Relaxed structures: Al2Ga2P2AsSb

Biaxial strain was applied to Al2Ga2P2AsSb in the (100) plane. Positive strain is tensile. Indices refer to the conventional cell of the ordered crystal (Cm). The atoms and the rest of the lattice relaxed, so that the only stress is the imposed one.

Al2Ga2P2AsSb (Cm), -0.5% biaxial strain in the (100) plane, relaxed in PBEsol (VASP):
{"group": "Cm", "cell": {"a": 13.358, "b": 3.996, "c": 6.913, "beta": 100.08}, "sites": [["Al", "2a", 0.0016, 0, 0.0022], ["Al", "2a", 0.2431, 0, 0.7639], ["As", "2a", 0.3134, 0.5, 0.9359], ["Ga", "2a", 0.0129, 0.5, 0.5032], ["Ga", "2a", 0.2404, 0.5, 0.2309], ["P", "2a", 0.0611, 0.5, 0.183], ["P", "2a", 0.0636, 0, 0.6928], ["Sb", "2a", 0.3139, 0, 0.4381]]}

Al2Ga2P2AsSb (Cm), -1% biaxial strain in the (100) plane, relaxed in PBEsol (VASP):
{"group": "Cm", "cell": {"a": 13.39, "b": 3.976, "c": 6.878, "beta": 100.0}, "sites": [["Al", "2a", 0.0013, 0, 0.002], ["Al", "2a", 0.2428, 0, 0.7639], ["As", "2a", 0.3137, 0.5, 0.936], ["Ga", "2a", 0.0127, 0.5, 0.503], ["Ga", "2a", 0.2401, 0.5, 0.2309], ["P", "2a", 0.0613, 0.5, 0.183], ["P", "2a", 0.0638, 0, 0.6928], ["Sb", "2a", 0.3144, 0, 0.4384]]}

Al2Ga2P2AsSb (Cm), -1.5% biaxial strain in the (100) plane, relaxed in PBEsol (VASP):
{"group": "Cm", "cell": {"a": 13.423, "b": 3.956, "c": 6.843, "beta": 99.93}, "sites": [["Al", "2a", 0.2575, 0.5, 0.2361], ["Al", "2a", 0.499, 0.5, 0.9981], ["As", "2a", 0.186, 0, 0.0639], ["Ga", "2a", 0.2603, 0, 0.7692], ["Ga", "2a", 0.4874, 0, 0.4971], ["P", "2a", 0.436, 0.5, 0.3071], ["P", "2a", 0.4385, 0, 0.8171], ["Sb", "2a", 0.1852, 0.5, 0.5613]]}

Al2Ga2P2AsSb (Cm), -1.5% biaxial strain in the (100) plane, other dimensions held, relaxed in PBEsol (VASP):
{"group": "Cm", "cell": {"a": 13.321, "b": 3.956, "c": 6.843, "beta": 100.0}, "sites": [["Al", "2a", 0.2573, 0.5, 0.236], ["Al", "2a", 0.4987, 0.5, 0.9979], ["As", "2a", 0.1861, 0, 0.0641], ["Ga", "2a", 0.26, 0, 0.7693], ["Ga", "2a", 0.4871, 0, 0.497], ["P", "2a", 0.4364, 0.5, 0.3073], ["P", "2a", 0.4388, 0, 0.8171], ["Sb", "2a", 0.1855, 0.5, 0.5614]]}
